Relaxed structures: SrHfBi2Sb4

Biaxial strain was applied to SrHfBi2Sb4 in the (001) plane. Positive strain is tensile. Indices refer to the conventional cell of the ordered crystal (P4/mmm). The atoms and the rest of the lattice relaxed, so that the only stress is the imposed one.

SrHfBi2Sb4 (P4/mmm), +1% biaxial strain in the (001) plane, relaxed in PBEsol (VASP):
{"group": "P4/mmm", "cell": {"a": 5.228, "c": 7.982}, "sites": [["Bi", "1c", 0.5, 0.5, 0], ["Bi", "1d", 0.5, 0.5, 0.5], ["Hf", "1a", 0, 0, 0], ["Sb", "4i", 0, 0.5, 0.2213], ["Sr", "1b", 0, 0, 0.5]]}

SrHfBi2Sb4 (P4/mmm), +2% biaxial strain in the (001) plane, relaxed in PBEsol (VASP):
{"group": "P4/mmm", "cell": {"a": 5.28, "c": 7.889}, "sites": [["Bi", "1c", 0.5, 0.5, 0], ["Bi", "1d", 0.5, 0.5, 0.5], ["Hf", "1a", 0, 0, 0], ["Sb", "4i", 0, 0.5, 0.2198], ["Sr", "1b", 0, 0, 0.5]]}

SrHfBi2Sb4 (P4/mmm), +3% biaxial strain in the (001) plane, relaxed in PBEsol (VASP):
{"group": "P4/mmm", "cell": {"a": 5.332, "c": 7.81}, "sites": [["Bi", "1c", 0.5, 0.5, 0], ["Bi", "1d", 0.5, 0.5, 0.5], ["Hf", "1a", 0, 0, 0], ["Sb", "4i", 0, 0.5, 0.2189], ["Sr", "1b", 0, 0, 0.5]]}

SrHfBi2Sb4 (P4/mmm), +3% biaxial strain in the (001) plane, other dimensions held, relaxed in PBEsol (VASP):
{"group": "P4/mmm", "cell": {"a": 5.332, "c": 8.111}, "sites": [["Bi", "1c", 0.5, 0.5, 0], ["Bi", "1d", 0.5, 0.5, 0.5], ["Hf", "1a", 0, 0, 0], ["Sb", "4i", 0, 0.5, 0.2159], ["Sr", "1b", 0, 0, 0.5]]}
